Relaxed structures: BaAgAuS2

In BaAgAuS2, every S atom was replaced by Se or Te. Each began in the structure of BaAgAuS2, and the atoms and the lattice relaxed within its symmetry.

BaAgAuS2 (Cmme), relaxed in PBEsol (our DFT code):
{"group": "Cmme", "cell": {"a": 5.891, "b": 13.764, "c": 5.467}, "sites": [["Ag", "4a", 0.25, 0, 0], ["Au", "4d", 0, 0, 0.5], ["Ba", "4g", 0, 0.25, 0.7458], ["S", "8m", 0, 0.134, 0.2393]]}

BaAgAuS2 (Cmme), relaxed in r2SCAN (our DFT code):
{"group": "Cmme", "cell": {"a": 6.031, "b": 14.052, "c": 5.515}, "sites": [["Ag", "4a", 0.25, 0, 0], ["Au", "4d", 0, 0, 0.5], ["Ba", "4g", 0, 0.25, 0.7457], ["S", "8m", 0, 0.1325, 0.2421]]}

BaAgAuS2 (Cmme), relaxed in optPBE-vdW (VASP):
{"group": "Cmme", "cell": {"a": 6.067, "b": 14.115, "c": 5.571}, "sites": [["Ag", "4a", 0.25, 0, 0], ["Au", "4d", 0, 0, 0.5], ["Ba", "4g", 0, 0.25, 0.7458], ["S", "8m", 0, 0.1345, 0.243]]}

BaAgAuS2 (Cmme), relaxed in r2SCAN+SOC (our DFT code):
{"group": "Cmme", "cell": {"a": 6.025, "b": 14.049, "c": 5.507}, "sites": [["Ag", "4a", 0.25, 0, 0], ["Au", "4d", 0, 0, 0.5], ["Ba", "4g", 0, 0.25, 0.7459], ["S", "8m", 0, 0.1325, 0.2429]]}

BaAgAuSe2 (Cmme), relaxed in PBEsol (our DFT code):
{"group": "Cmme", "cell": {"a": 5.971, "b": 14.267, "c": 5.72}, "sites": [["Ag", "4a", 0.25, 0, 0], ["Au", "4d", 0, 0, 0.5], ["Ba", "4g", 0, 0.25, 0.7431], ["Se", "8m", 0, 0.1351, 0.2377]]}

BaAgAuSe2 (Cmme), relaxed in r2SCAN (our DFT code):
{"group": "Cmme", "cell": {"a": 6.115, "b": 14.562, "c": 5.775}, "sites": [["Ag", "4a", 0.25, 0, 0], ["Au", "4d", 0, 0, 0.5], ["Ba", "4g", 0, 0.25, 0.7431], ["Se", "8m", 0, 0.1334, 0.2404]]}

BaAgAuSe2 (Cmme), relaxed in optPBE-vdW (VASP):
{"group": "Cmme", "cell": {"a": 6.154, "b": 14.645, "c": 5.846}, "sites": [["Ag", "4a", 0.25, 0, 0], ["Au", "4d", 0, 0, 0.5], ["Ba", "4g", 0, 0.25, 0.7431], ["Se", "8m", 0, 0.1355, 0.241]]}

BaAgAuSe2 (Cmme), relaxed in r2SCAN+SOC (our DFT code):
{"group": "Cmme", "cell": {"a": 6.107, "b": 14.56, "c": 5.768}, "sites": [["Ag", "4a", 0.25, 0, 0], ["Au", "4d", 0, 0, 0.5], ["Ba", "4g", 0, 0.25, 0.7434], ["Se", "8m", 0, 0.1334, 0.2412]]}

BaAgAuTe2 (Cmme), unstable to distortion according to a learned potential, relaxed in PBEsol (our DFT code):
{"group": "Cmme", "cell": {"a": 6.159, "b": 15.08, "c": 6.195}, "sites": [["Ag", "4a", 0.25, 0, 0], ["Au", "4d", 0, 0, 0.5], ["Ba", "4g", 0, 0.25, 0.2601], ["Te", "8m", 0, 0.1324, 0.7646]]}

BaAgAuTe2 (Cmme), unstable to distortion according to a learned potential, relaxed in r2SCAN (our DFT code):
{"group": "Cmme", "cell": {"a": 6.317, "b": 15.371, "c": 6.293}, "sites": [["Ag", "4a", 0.25, 0, 0], ["Au", "4d", 0, 0, 0.5], ["Ba", "4g", 0, 0.25, 0.7397], ["Te", "8m", 0, 0.1306, 0.2382]]}

BaAgAuTe2 (Cmme), unstable to distortion according to a learned potential, relaxed in optPBE-vdW (VASP):
{"group": "Cmme", "cell": {"a": 6.356, "b": 15.474, "c": 6.327}, "sites": [["Ag", "4a", 0.25, 0, 0], ["Au", "4d", 0, 0, 0.5], ["Ba", "4g", 0, 0.25, 0.7394], ["Te", "8m", 0, 0.1327, 0.2386]]}

BaAgAuTe2 (Cmme), unstable to distortion according to a learned potential, relaxed in r2SCAN+SOC (our DFT code):
{"group": "Cmme", "cell": {"a": 6.307, "b": 15.368, "c": 6.287}, "sites": [["Ag", "4a", 0.25, 0, 0], ["Au", "4d", 0, 0, 0.5], ["Ba", "4g", 0, 0.25, 0.7399], ["Te", "8m", 0, 0.1306, 0.2389]]}

BaAgAuSe2 (Cmme), held on the lattice of BaAgAuS2, relaxed in HSE06 (our DFT code):
{"group": "Cmme", "cell": {"a": 6.075, "b": 13.984, "c": 5.531}, "sites": [["Ag", "4a", 0.25, 0, 0], ["Au", "4d", 0, 0, 0.5], ["Ba", "4g", 0, 0.25, 0.7398], ["Se", "8m", 0, 0.1366, 0.2346]]}

BaAgAuSe2 (Cmme), held on the lattice of BaAgAuS2, relaxed in PBEsol (our DFT code):
{"group": "Cmme", "cell": {"a": 5.891, "b": 13.764, "c": 5.467}, "sites": [["Ag", "4a", 0.25, 0, 0], ["Au", "4d", 0, 0, 0.5], ["Ba", "4g", 0, 0.25, 0.7381], ["Se", "8m", 0, 0.1385, 0.2319]]}

BaAgAuSe2 (Cmme), held on the lattice of BaAgAuS2, relaxed in r2SCAN (our DFT code):
{"group": "Cmme", "cell": {"a": 6.031, "b": 14.052, "c": 5.515}, "sites": [["Ag", "4a", 0.25, 0, 0], ["Au", "4d", 0, 0, 0.5], ["Ba", "4g", 0, 0.25, 0.7395], ["Se", "8m", 0, 0.1366, 0.2348]]}

BaAgAuSe2 (Cmme), held on the lattice of BaAgAuS2, relaxed in optPBE-vdW (VASP):
{"group": "Cmme", "cell": {"a": 6.067, "b": 14.116, "c": 5.57}, "sites": [["Ag", "4a", 0.25, 0, 0], ["Au", "4d", 0, 0, 0.5], ["Ba", "4g", 0, 0.25, 0.7391], ["Se", "8m", 0, 0.1385, 0.2347]]}

BaAgAuSe2 (Cmme), held on the lattice of BaAgAuS2, relaxed in r2SCAN+SOC (our DFT code):
{"group": "Cmme", "cell": {"a": 6.025, "b": 14.049, "c": 5.507}, "sites": [["Ag", "4a", 0.25, 0, 0], ["Au", "4d", 0, 0, 0.5], ["Ba", "4g", 0, 0.25, 0.7399], ["Se", "8m", 0, 0.1365, 0.2355]]}
